Relaxed structures: MgHf

In MgHf, every Hf atom was replaced by Ti, Zr or Sn. Each began in the structure of MgHf, and the atoms and the lattice relaxed within its symmetry.

MgHf (R-3m), relaxed in LDA (GPAW):
{"group": "R-3m", "cell": {"a": 2.979, "c": 15.997}, "sites": [["Hf", "3a", 0, 0, 0], ["Mg", "3b", 0, 0, 0.5]]}

MgHf (R-3m), relaxed in r2SCAN+SOC (VASP):
{"group": "R-3m", "cell": {"a": 3.05, "c": 16.204}, "sites": [["Hf", "3a", 0, 0, 0], ["Mg", "3b", 0, 0, 0.5]]}

MgTi (R-3m), unstable to distortion according to a learned potential, relaxed in r2SCAN (VASP):
{"group": "R-3m", "cell": {"a": 2.916, "c": 15.505}, "sites": [["Mg", "3b", 0, 0, 0.5], ["Ti", "3a", 0, 0, 0]]}

MgTi (R-3m), unstable to distortion according to a learned potential, relaxed in LDA (SIESTA):
{"group": "R-3m", "cell": {"a": 2.849, "c": 15.319}, "sites": [["Mg", "3b", 0, 0, 0.5], ["Ti", "3a", 0, 0, 0]]}

MgZr (R-3m), relaxed in r2SCAN (VASP):
{"group": "R-3m", "cell": {"a": 3.068, "c": 16.483}, "sites": [["Mg", "3b", 0, 0, 0.5], ["Zr", "3a", 0, 0, 0]]}

MgZr (R-3m), relaxed in PBEsol (VASP):
{"group": "R-3m", "cell": {"a": 3.033, "c": 16.354}, "sites": [["Mg", "3b", 0, 0, 0.5], ["Zr", "3a", 0, 0, 0]]}

MgZr (R-3m), relaxed in LDA (SIESTA):
{"group": "R-3m", "cell": {"a": 2.999, "c": 16.207}, "sites": [["Mg", "3b", 0, 0, 0.5], ["Zr", "3a", 0, 0, 0]]}

MgSn (R-3m), relaxed in r2SCAN (VASP):
{"group": "R-3m", "cell": {"a": 3.521, "c": 13.35}, "sites": [["Mg", "3b", 0, 0, 0.5], ["Sn", "3a", 0, 0, 0]]}

MgSn (R-3m), relaxed in PBEsol (VASP):
{"group": "R-3m", "cell": {"a": 3.426, "c": 13.893}, "sites": [["Mg", "3b", 0, 0, 0.5], ["Sn", "3a", 0, 0, 0]]}

MgSn (R-3m), relaxed in LDA (GPAW):
{"group": "R-3m", "cell": {"a": 3.424, "c": 13.446}, "sites": [["Mg", "3b", 0, 0, 0.5], ["Sn", "3a", 0, 0, 0]]}

MgSn (R-3m), relaxed in r2SCAN+SOC (VASP):
{"group": "R-3m", "cell": {"a": 3.521, "c": 13.382}, "sites": [["Mg", "3b", 0, 0, 0.5], ["Sn", "3a", 0, 0, 0]]}

MgTi (R-3m), held on the lattice of MgHf, relaxed in r2SCAN (VASP):
{"group": "R-3m", "cell": {"a": 3.054, "c": 16.202}, "sites": [["Mg", "3b", 0, 0, 0.5], ["Ti", "3a", 0, 0, 0]]}

MgTi (R-3m), held on the lattice of MgHf, relaxed in PBEsol (VASP):
{"group": "R-3m", "cell": {"a": 3.018, "c": 16.17}, "sites": [["Mg", "3b", 0, 0, 0.5], ["Ti", "3a", 0, 0, 0]]}

MgTi (R-3m), held on the lattice of MgHf, relaxed in LDA (SIESTA):
{"group": "R-3m", "cell": {"a": 2.971, "c": 15.993}, "sites": [["Mg", "3b", 0, 0, 0.5], ["Ti", "3a", 0, 0, 0]]}
